Computed properties of La3Au2As4 (C2/m)

The starting structure is a calculated one from the Alexandria database (agm005643882).

How was it computed?
r2SCAN: meta-GGA DFT (our DFT code), gave the structure
PBEsol: plane-wave DFT (our DFT code), relaxed for itself
MACE-MPA-0: machine-learned potential, relaxed for itself

Computing times, on virtual CPUs of a shared AMD EPYC server
Method | k-points | One run
r2SCAN (our DFT code) | 7×7×7 | 93 s on 2 CPUs
r2SCAN (VASP) | 7×7×7 | not given
PBEsol (our DFT code) | 7×7×7 | 95 s on 1 CPU
r2SCAN+rVV10 (VASP) | 7×7×7 | not given
HSE06 (our DFT code) | 7×7×7 | 59 s on 16 CPUs
MACE-MPA-0 | n/a | under 1 s on 1 CPU
One run is the wall time to compute the 9-atom cell from scratch, at fixed geometry with those k-points, plus any analysis of its bands, orbitals and charges, which differs between methods.

The density of states is a broadened average over interpolated bands, and can be 20% or more from the value at the Fermi level itself.

What does the calculation predict?
Property | r2SCAN | PBEsol | MACE-MPA-0
Formation energy (eV/atom) | −1.173 | −1.010 | −1.037
Volume per atom (Å³) | 25.09 | 23.89 | 25.22
Bulk modulus (GPa) | n/a | 78 | 63
Density of states at E_F (states/eV per atom) | 0.28 | 0.33 | n/a
Shear modulus (GPa) | n/a | 30 | 24
Debye temperature from elasticity (K) | n/a | 215 | 195
Highest phonon at Γ (cm⁻¹) | n/a | 205 | 197

It has no band gap in r2SCAN. It has none in HSE06 either.

What is known of its stability?
At 0 K, PBEsol finds no imaginary vibration at the zone centre.

Where are the atoms?
The crystal is monoclinic (C2/m). Its primitive cell in fractional coordinates:
a, b, c = 4.218, 7.373, 8.205 Å; α, β, γ = 69.69°, 104.89°, 106.62°
As 0.9316 0.2714 0.5918
As 0.0684 0.7286 0.4082
As 0.6762 0.2631 0.0893
As 0.3238 0.7369 0.9107
La 0 0 0
La 0.6471 0.5646 0.7295
La 0.3529 0.4354 0.2705
Au 0.6562 0.9541 0.3583
Au 0.3438 0.0459 0.6417